Monoclinic PbGe3SeSTe2 from first principles

This crystal was built from SnGe3Se2Te2 (Pm; itself made from GeTe by substitution) by replacing 50% of the Se by S in an ordered pattern, then replacing Sn by Pb.

Method
PBE: plane-wave DFT (our DFT code), gave the structure
HSE06@PBE: hybrid DFT (GPAW), at the PBE geometry
PET-OMat-S: machine-learned potential, relaxed for itself
GLLB-SC: DFT with a model potential (GPAW), at the PBE geometry

Computing times, on virtual CPUs of a shared Intel Xeon (Granite Rapids) server
Method | k-points | One run
PBE (our DFT code) | 6×9×5 | not given
GLLB-SC (GPAW) | 6×9×5 | 3.1 min on 2 CPUs
HSE06@PBE (GPAW) | 4×5×3 | 5.2 min on 2 CPUs
PET-OMat-S | n/a | under 1 s on 1 CPU
One run is the wall time to compute the 8-atom cell from scratch, at fixed geometry with those k-points, plus any analysis of its bands, orbitals and charges, which differs between methods.

The HSE06@PBE k-mesh misses a band edge, which was reached by a step of 0.26 eV along the PBE bands. Spin-orbit coupling is left out of the properties listed below, though the crystal holds Pb and Te. The formation energy's elemental references include the S8 molecule.

Properties
Property | Method and value
Band gap (eV) | PBE gives 0.45, HSE06@PBE gives 0.75, GLLB-SC gives 0.92
Formation energy (eV/atom) | PBE gives −0.219, PET-OMat-S gives −0.223
Volume per atom (Å³) | PBE gives 27.30, PET-OMat-S gives 27.54
Bulk modulus (GPa) | PET-OMat-S gives 31

In PBE the gap is nearly direct; the valence edge is mainly Te p and Ge s.

Stability
At 0 K, PET-OMat-S finds no imaginary vibration in a supercell of 32 atoms.

Structure
The crystal is monoclinic, Pm (No. 6), with a = 6.126 Å, b = 4.159 Å, c = 8.617 Å, β = 95.9°. Its sites are Ge 1a (0.959, 0, 0.018), 1a (0.999, 0, 0.509), 1b (0.525, 1/2, 0.763); S 1a (0.566, 0, 0.951); Se 1b (0.980, 1/2, 0.222); Pb 1b (0.476, 1/2, 0.225); Te 1a (0.529, 0, 0.492), 1b (0.050, 1/2, 0.735).